Relaxed structures: TiCoSi

One point defect at a time was put into TiCoSi: Ti-on-Si antisite; Co-on-Si antisite; Co vacancy. The perfect cell has 24 atoms. Its lattice was held, and the atoms relaxed.

TiCoSi (P4/nmm), relaxed in PBEsol (our DFT code):
{"group": "P4/nmm", "origin": 2, "cell": {"a": 3.584, "c": 6.053}, "sites": [["Co", "2a", 0.25, 0.75, 0], ["Si", "2c", 0.25, 0.25, 0.7648], ["Ti", "2c", 0.25, 0.25, 0.3277]]}

TiCoSi (P4/nmm), relaxed in mBEEF (VASP):
{"group": "P4/nmm", "origin": 2, "cell": {"a": 3.587, "c": 6.034}, "sites": [["Co", "2a", 0.25, 0.75, 0], ["Si", "2c", 0.25, 0.25, 0.7685], ["Ti", "2c", 0.25, 0.25, 0.3285]]}

A neutral Ti-on-Si antisite in TiCoSi (P4/nmm), 24-atom cell, relaxed in r2SCAN (our DFT code):
{"group": "I4mm", "cell": {"a": 7.204, "c": 12.141}, "sites": [["Co", "8d", 0, 0.2517, 0.0021], ["Co", "8d", 0, 0.2524, 0.499], ["Si", "2a", 0, 0, 0.8885], ["Si", "4b", 0, 0.5, 0.3829], ["Si", "8c", 0.2473, 0.2473, 0.6166], ["Ti", "2a", 0, 0, 0.1534], ["Ti", "2a", 0, 0, 0.3841], ["Ti", "2a", 0, 0, 0.6665], ["Ti", "4b", 0, 0.5, 0.1669], ["Ti", "8c", 0.2391, 0.2391, 0.8342]]}

A neutral Ti-on-Si antisite in TiCoSi (P4/nmm), 24-atom cell, relaxed in PBEsol (our DFT code):
{"group": "I4mm", "cell": {"a": 7.167, "c": 12.106}, "sites": [["Co", "8d", 0, 0.2518, 0.002], ["Co", "8d", 0, 0.2522, 0.499], ["Si", "2a", 0, 0, 0.8873], ["Si", "4b", 0, 0.5, 0.3816], ["Si", "8c", 0.2476, 0.2476, 0.6179], ["Ti", "2a", 0, 0, 0.1541], ["Ti", "2a", 0, 0, 0.3835], ["Ti", "2a", 0, 0, 0.6665], ["Ti", "4b", 0, 0.5, 0.1669], ["Ti", "8c", 0.2393, 0.2393, 0.834]]}

A neutral Ti-on-Si antisite in TiCoSi (P4/nmm), 24-atom cell, relaxed in mBEEF (VASP):
{"group": "I4mm", "cell": {"a": 7.174, "c": 12.067}, "sites": [["Co", "8d", 0, 0.2518, 0.0023], ["Co", "8d", 0, 0.252, 0.4988], ["Si", "2a", 0, 0, 0.8891], ["Si", "4b", 0, 0.5, 0.3839], ["Si", "8c", 0.247, 0.247, 0.6159], ["Ti", "2a", 0, 0, 0.1532], ["Ti", "2a", 0, 0, 0.3831], ["Ti", "2a", 0, 0, 0.668], ["Ti", "4b", 0, 0.5, 0.1678], ["Ti", "8c", 0.2384, 0.2384, 0.8338]]}

A neutral Co-on-Si antisite in TiCoSi (P4/nmm), 24-atom cell, relaxed in r2SCAN (our DFT code):
{"group": "I4mm", "cell": {"a": 7.204, "c": 12.141}, "sites": [["Co", "2a", 0, 0, 0.3698], ["Co", "8d", 0, 0.2446, 0.4994], ["Co", "8d", 0, 0.2494, 0.9996], ["Si", "2a", 0, 0, 0.883], ["Si", "4b", 0, 0.5, 0.3869], ["Si", "8c", 0.2487, 0.2487, 0.1158], ["Ti", "2a", 0, 0, 0.1778], ["Ti", "2a", 0, 0, 0.6639], ["Ti", "4b", 0, 0.5, 0.1621], ["Ti", "8c", 0.2419, 0.2419, 0.3371]]}

A neutral Co-on-Si antisite in TiCoSi (P4/nmm), 24-atom cell, relaxed in PBEsol (our DFT code):
{"group": "I4mm", "cell": {"a": 7.167, "c": 12.106}, "sites": [["Co", "2a", 0, 0, 0.3704], ["Co", "8d", 0, 0.2446, 0.4988], ["Co", "8d", 0, 0.2495, 0.9998], ["Si", "2a", 0, 0, 0.8824], ["Si", "4b", 0, 0.5, 0.3858], ["Si", "8c", 0.2491, 0.2491, 0.1168], ["Ti", "2a", 0, 0, 0.1779], ["Ti", "2a", 0, 0, 0.6647], ["Ti", "4b", 0, 0.5, 0.1627], ["Ti", "8c", 0.2429, 0.2429, 0.3364]]}

A neutral Co-on-Si antisite in TiCoSi (P4/nmm), 24-atom cell, relaxed in mBEEF (VASP):
{"group": "I4mm", "cell": {"a": 7.174, "c": 12.067}, "sites": [["Co", "2a", 0, 0, 0.3704], ["Co", "8d", 0, 0.2448, 0.4998], ["Co", "8d", 0, 0.2493, 0.9994], ["Si", "2a", 0, 0, 0.8835], ["Si", "4b", 0, 0.5, 0.3875], ["Si", "8c", 0.2484, 0.2484, 0.1151], ["Ti", "2a", 0, 0, 0.178], ["Ti", "2a", 0, 0, 0.664], ["Ti", "4b", 0, 0.5, 0.1632], ["Ti", "8c", 0.2416, 0.2416, 0.3364]]}

A neutral Co vacancy in TiCoSi (P4/nmm), 24-atom cell, relaxed in r2SCAN (our DFT code):
{"group": "I-4m2", "cell": {"a": 7.204, "c": 12.141}, "sites": [["Co", "2b", 0, 0, 0.5], ["Co", "4f", 0, 0.5, 0.5031], ["Co", "8g", 0.2451, 0.2451, 0.5], ["Si", "8i", 0, 0.2395, 0.1083], ["Si", "8i", 0, 0.2439, 0.6201], ["Ti", "8i", 0, 0.2533, 0.8405], ["Ti", "8i", 0, 0.2616, 0.3351]]}

A neutral Co vacancy in TiCoSi (P4/nmm), 24-atom cell, relaxed in PBEsol (our DFT code):
{"group": "I-4m2", "cell": {"a": 7.167, "c": 12.106}, "sites": [["Co", "2b", 0, 0, 0.5], ["Co", "4f", 0, 0.5, 0.5028], ["Co", "8g", 0.2448, 0.2448, 0.5], ["Si", "8i", 0, 0.2376, 0.1084], ["Si", "8i", 0, 0.2435, 0.6213], ["Ti", "8i", 0, 0.2546, 0.84], ["Ti", "8i", 0, 0.2626, 0.3343]]}

A neutral Co vacancy in TiCoSi (P4/nmm), 24-atom cell, relaxed in mBEEF (VASP):
{"group": "I-4m2", "cell": {"a": 7.174, "c": 12.067}, "sites": [["Co", "2a", 0, 0, 0], ["Co", "4f", 0, 0.5, 0.0029], ["Co", "8g", 0.2452, 0.2452, 0], ["Si", "8i", 0, 0.2386, 0.6077], ["Si", "8i", 0, 0.2438, 0.1191], ["Ti", "8i", 0, 0.2535, 0.3397], ["Ti", "8i", 0, 0.262, 0.8345]]}
